Computed properties of Zr2Ti3VN8 (Cm)

Zr2Ti3VN8 was built from ZrTi2N4 (Cmcm) by replacing 25% of the Ti by V in an ordered pattern.

How was it computed?
The geometry is from r2SCAN (our DFT code, 500 eV cutoff) under symmetry constraints. Values from the hybrid HSE06 (our DFT code) and the machine-learned potential PET-OMat-S follow a separate relaxation.

Computing times, on virtual CPUs of a shared AMD EPYC server
Method | k-points | One run
r2SCAN (our DFT code) | 11×11×3 | 3.6 min on 1 CPU
r2SCAN (VASP) | 11×11×3 | not given
r2SCAN+D3(BJ) (our DFT code) | 11×11×3 | 1.7 min on 1 CPU
HSE06 (our DFT code) | 10×10×3 | 78 s on 8 CPUs
PET-OMat-S | n/a | under 1 s on 1 CPU
One run is the wall time to compute the 14-atom cell from scratch, at fixed geometry with those k-points, plus any analysis of its bands, orbitals and charges, which differs between methods.

HSE06 tends to make a metal's bands too wide and its moments too large, so a GGA is often nearer to measurement. The density of states is a broadened average over interpolated bands, and can be 20% or more from the value at the Fermi level itself.

What does the calculation predict?
Property | Method and value
Formation energy (eV/atom) | r2SCAN gives −1.637, HSE06 gives −1.522, PET-OMat-S gives −1.445
Volume per atom (Å³) | r2SCAN gives 10.19, HSE06 gives 10.05, PET-OMat-S gives 10.36
Bulk modulus (GPa) | PET-OMat-S gives 227
Density of states within 0.4 eV of E_F (states/eV per atom) | r2SCAN gives 0.12, HSE06 gives 0.07

It has no band gap in r2SCAN, and the states at the Fermi level are mainly V d, Ti d and N p. It has none in HSE06 either. The tight-binding model GFN1-xTB disagrees on the volume per atom, giving 8.94 Å³.

What is known of its stability?
At 0 K, PET-OMat-S finds it unstable, with imaginary vibration in a supercell of 56 atoms (down to 39i cm⁻¹).

Where are the atoms?
Monoclinic, Cm (No. 8), with a = 9.706 Å, b = 2.959 Å, c = 9.936 Å, β = 90.2°
N 2a (0.002, 0, 0.006), 2a (0.996, 0, 0.499), 2a (0.453, 0, 0.242), 2a (0.544, 0, 0.751), 2a (0.268, 0, 0.616), 2a (0.728, 0, 0.378), 2a (0.737, 0, 0.117), 2a (0.273, 0, 0.884)
V 2a (0.376, 0, 0.076)
Ti 2a (0.633, 0, 0.933), 2a (0.626, 0, 0.570), 2a (0.363, 0, 0.436)
Zr 2a (0.120, 0, 0.243), 2a (0.882, 0, 0.750)